Crystal record: Ga3Ni3P4Cl4 (Imm2)

This crystal was built from Fe3Ni3P4Cl4 (Imm2; itself made from Co3O4 by substitution) by replacing Fe by Ga.

We optimised the atoms and lattice with plane-wave PBE, keeping the symmetry.

Computing times, on virtual CPUs of a shared Intel Xeon (Granite Rapids) server
Method | k-points | One run
PBE | 6×6×6 | 86 s on 4 CPUs
r2SCAN+rVV10 | 6×6×6 | 3 min on 2 CPUs
One run is the wall time to compute the 14-atom cell from scratch, at fixed geometry with those k-points, plus any analysis of its bands, orbitals and charges, which differs between methods.

An atom moved by 0.8 Å as the cell relaxed, so its bonds may not be those that it was built with. The density of states is a broadened average over interpolated bands, and can be 20% or more from the value at the Fermi level itself. The properties listed below are for a state with no moment on Ni. The formation energy's elemental references include orthorhombic P.

The crystal is orthorhombic, Imm2 (No. 44), with a = 6.520 Å, b = 7.182 Å, c = 11.076 Å. Its sites are P 4d (0, 0.239, 0.5910), 4d (0, 0.323, 0.1549); Cl 4c (0.220, 0, 0.8955), 4c (0.266, 0, 0.3472); Ga 4d (0, 0.252, 0.3725), 2a (0, 0, 0.0800); Ni 4c (0.206, 0, 0.6298), 2b (1/2, 0, 0.1883).

Property | PBE
Formation energy (eV/atom) | −0.397
Volume per atom (Å³) | 18.52
Density of states within 0.4 eV of E_F (states/eV per atom) | 0.32

It has no band gap in PBE. The machine-learned potential SevenNet-0 has no result, as it relaxes the parent to another structure.